Monoclinic Zr2Ti2Si3GeTe4 from first principles

This crystal was built from ZrTiGe2Te2 (P4mm) by replacing 75% of the Ge by Si in an ordered pattern, then rearranging the Ti and Zr atoms into a pattern of space group Cc.

The geometry is from PBEsol (our DFT code, 420 eV cutoff) under symmetry constraints. Single-point runs followed with r2SCAN (GPAW). Values from the machine-learned potential PET-MAD-S 1.6 follow a separate relaxation.

Computing times, on virtual CPUs of a shared AMD EPYC server
Method | k-points | One run
PBEsol (our DFT code) | 4×4×4 | 3 min on 2 CPUs
r2SCAN (GPAW) | 4×4×4 | not given
HSE06 (our DFT code) | 4×4×4 | 2.6 min on 12 CPUs
HSEsol (our DFT code) | 4×4×4 | 2.4 min on 12 CPUs
PET-MAD-S 1.6 | n/a | under 1 s on 1 CPU
One run is the wall time to compute the 24-atom cell from scratch, at fixed geometry with those k-points, plus any analysis of its bands, orbitals and charges, which differs between methods.

The density of states is a broadened average over interpolated bands, and can be 20% or more from the value at the Fermi level itself. The k-mesh alone can make changes of about 3% in the density of states, so its trend here is hardly resolved.

Method | Formation energy (eV/atom) | Volume per atom (Å³) | Bulk modulus (GPa) | Density of states within 0.4 eV of E_F (states/eV per atom)
PBEsol | −0.768 | 19.88 | n/a | 0.27
PET-MAD-S 1.6 | −0.780 | 22.03 | 39 | n/a
r2SCAN | n/a | n/a | n/a | 0.22

It has no band gap in PBEsol.

At 0 K, PET-MAD-S 1.6 finds no imaginary vibration at the zone centre. In PBEsol another ordering, of space group C2, lies 7 meV/atom lower.

The crystal is monoclinic, Cc (No. 9), with a = 17.857 Å, b = 7.312 Å, c = 7.309 Å, β = 90.0°. Its sites are Ti 4a (0.2691, 0.250, 0.747), 4a (0.4935, 0.003, 0.500); Zr 4a (0.2653, 0.248, 0.252), 4a (0.0001, 0.002, 0); Si 4a (0.3817, 0.503, 0.250), 4a (0.3824, 0.002, 0.750), 4a (0.3821, 0.247, 0.503); Ge 4a (0.3820, 0.247, 0.998); Te 4a (0.2029, 0.499, 0.000), 4a (0.1968, 0.001, 0.000), 4a (0.0631, 0.736, 0.249), 4a (0.0628, 0.264, 0.251).